Relaxed structures: AsS2

In AsS2, one S atom in 16 (site 4 of 8) was replaced by Al, Fe or Ni. All runs used one cell of 24 atoms, in which the atoms and the lattice relaxed.

AsS2 (P21), relaxed in r2SCAN+rVV10:
{"group": "P2_1", "cell": {"a": 7.16, "b": 10.017, "c": 7.919, "beta": 106.18}, "sites": [["As", "2a", 0.0345, 0.0043, 0.3759], ["As", "2a", 0.1116, 0.5136, 0.1565], ["As", "2a", 0.2683, 0.2885, 0.9377], ["As", "2a", 0.4067, 0.2953, 0.4689], ["S", "2a", 0.0517, 0.2893, 0.6596], ["S", "2a", 0.0543, 0.2923, 0.112], ["S", "2a", 0.236, 0.9784, 0.6592], ["S", "2a", 0.2679, 0.0053, 0.2193], ["S", "2a", 0.3192, 0.5098, 0.9785], ["S", "2a", 0.3202, 0.5109, 0.4363], ["S", "2a", 0.3609, 0.793, 0.6855], ["S", "2a", 0.3945, 0.8203, 0.2452]]}

Al substituting for S (site 4 of 8) in AsS2 (P21), 1 in 16, relaxed in r2SCAN+rVV10:
24
Lattice="-7.4621 0.0417 -0.0578 2.2812 0.156 -7.2755 0.0592 -10.3086 0.2195" pbc="T T T"
S -2.552 0.162 -7.203
As 0.134 -7.078 -7.116
S -4.781 -1.966 -6.182
Al -4.524 -6.387 -6.002
As -4.346 -10.052 -5.616
S -2.551 -7.294 -5.649
S 0.925 -7.104 -4.906
S -0.969 -1.958 -4.784
As -5.836 -4.779 -4.732
S -0.14 -0.095 -4.61
S -3.461 -10.128 -3.485
As -2.934 -1.975 -3.536
As -2.074 -7.141 -3.411
S -1.637 -4.927 -3.439
S -4.939 -5.171 -2.654
S -4.219 -7.077 -2.498
S -6.193 -1.995 -2.385
As 0.795 -10.151 -2.257
S -2.061 -1.746 -1.4
As -1.002 -4.356 -1.329
S -1.108 -10.071 -0.966
S -0.041 -6.983 -0.774
As -5.219 -2.183 -0.325
S -2.704 -4.979 -0.019

Al substituting for S (site 4 of 8) in AsS2 (P21), 1 in 16, relaxed in rVV10:
24
Lattice="-7.4198 0.0585 -0.033 2.2933 0.1882 -7.4047 0.0806 -10.3619 0.2745" pbc="T T T"
S -2.487 0.211 -7.27
S -4.701 -2.029 -6.226
Al -4.485 -6.312 -6.125
S -2.533 -7.304 -5.761
As -4.347 -10.1 -5.643
S 0.947 -7.164 -5.017
As -5.843 -4.744 -4.783
S -0.907 -1.95 -4.829
S -0.08 -0.058 -4.645
As -2.951 -1.968 -3.571
S -3.423 -10.119 -3.455
As -1.996 -7.152 -3.485
S -1.6 -4.888 -3.492
S -4.896 -5.155 -2.657
S -4.187 -7.096 -2.508
S -6.099 -2.036 -2.352
As -6.499 -10.137 -2.208
S -2.064 -1.763 -1.371
As -0.973 -4.333 -1.311
S -1.052 -10.083 -0.873
S -0.052 -6.992 -0.816
As -5.066 -2.22 -0.251
S -2.721 -4.961 0.026
As -2.218 -7.283 0.146

Fe substituting for S (site 4 of 8) in AsS2 (P21), 1 in 16, spin-polarized, relaxed in r2SCAN+rVV10:
24
Lattice="-7.3892 -0.1206 0.0257 2.3442 -0.1257 -7.7067 -0.1768 -9.8083 -0.2204" pbc="T T T"
S -0.088 -4.976 -7.746
As 0.014 -7.196 -7.276
S -4.829 -2.67 -6.82
As -4.604 -0.274 -6.48
S -2.711 -5.954 -5.921
Fe -3.955 -4.142 -5.358
S 1.1 -7.129 -5.273
S -0.937 -2.174 -5.289
As 1.239 -4.855 -5.032
S -0.191 -0.284 -5.031
S -3.713 -0.175 -4.43
As -2.927 -2.277 -4.162
As -2.09 -6.932 -4.02
S -1.274 -4.917 -3.309
S -4.76 -5.029 -3.173
As 0.345 -9.842 -3.059
S -4.052 -6.944 -2.806
S -6.262 -2.303 -2.599
S -2.298 -2.016 -1.938
S -1.554 -0.121 -1.733
As -0.458 -5.02 -1.206
S -0.424 -7.259 -0.911
As -5.274 -2.371 -0.543
S -5.107 -0.151 -0.154

Fe substituting for S (site 4 of 8) in AsS2 (P21), 1 in 16, spin-polarized, relaxed in rVV10:
24
Lattice="-7.4117 -0.0786 -0.0043 2.3207 -0.1393 -7.7632 -0.1216 -9.8586 -0.2222" pbc="T T T"
S -0.099 -4.969 -7.78
As -0.075 -7.244 -7.349
S -4.819 -2.69 -6.915
As -4.639 -0.231 -6.545
S -2.768 -5.93 -5.972
Fe -4.017 -4.144 -5.422
S -0.904 -2.197 -5.396
S 1.031 -7.216 -5.303
As 1.172 -4.883 -5.054
S -0.158 -0.28 -5.124
S -3.82 -9.99 -4.7
As -2.94 -2.315 -4.217
As -2.133 -7.017 -4.052
S -1.293 -4.949 -3.337
S -4.787 -5.02 -3.211
As 0.483 -9.87 -3.095
S -4.119 -6.988 -2.804
S -6.218 -2.284 -2.656
S -2.265 -2.031 -1.921
S -1.537 -0.101 -1.731
As -0.407 -5.04 -1.216
S -0.414 -7.324 -0.908
As -5.141 -2.3 -0.588
S -5.196 -9.892 -0.441

Ni substituting for S (site 4 of 8) in AsS2 (P21), 1 in 16, relaxed in r2SCAN+rVV10:
24
Lattice="-7.2264 -0.0993 0.0079 2.2745 -0.0423 -7.732 -0.1465 -9.7155 -0.0945" pbc="T T T"
S -0.128 -4.807 -7.639
As 0.088 -7.014 -7.226
S -4.76 -2.462 -6.986
As -4.493 -0.158 -6.526
S -2.909 -5.863 -5.839
Ni -3.85 -3.956 -5.725
S -0.945 -2.189 -5.318
S 1.101 -6.975 -5.163
S -0.236 -0.286 -5.084
As -5.741 -4.887 -4.776
S -3.655 -0.18 -4.46
As -2.964 -2.337 -4.187
As -2.066 -6.769 -3.971
S -1.299 -4.77 -3.282
As 0.395 -9.715 -3.015
S -4.828 -5.193 -2.681
S -6.068 -2.24 -2.663
S -3.935 -7.011 -2.593
S -2.273 -1.93 -1.922
S -1.487 -0.049 -1.752
As -0.473 -4.832 -1.158
S -0.303 -7.064 -0.836
As -5.066 -2.261 -0.602
S -5.05 -9.772 -0.268

Ni substituting for S (site 4 of 8) in AsS2 (P21), 1 in 16, relaxed in rVV10:
24
Lattice="-7.2604 -0.1016 -0.023 2.2517 -0.0101 -7.8042 -0.1499 -9.7639 -0.0561" pbc="T T T"
S -0.226 -4.753 -7.678
As -0.063 -7.011 -7.315
S -4.751 -2.461 -7.083
As -4.539 -0.102 -6.589
S -2.996 -5.992 -5.916
Ni -3.914 -4.034 -5.834
S -0.913 -2.18 -5.414
S 0.978 -7.033 -5.194
S -0.212 -0.25 -5.158
As -5.879 -4.907 -4.816
S -3.645 -0.123 -4.5
As -2.98 -2.354 -4.237
As -2.126 -6.863 -3.984
S -1.38 -4.789 -3.337
As 0.479 -9.721 -3.005
S -4.929 -5.218 -2.665
S -6.021 -2.244 -2.716
S -4.046 -7.07 -2.562
S -2.224 -1.925 -1.891
S -1.599 -9.774 -1.782
As -0.51 -4.811 -1.167
S -0.348 -7.087 -0.82
As -4.935 -2.205 -0.634
S -5.035 -9.722 -0.268
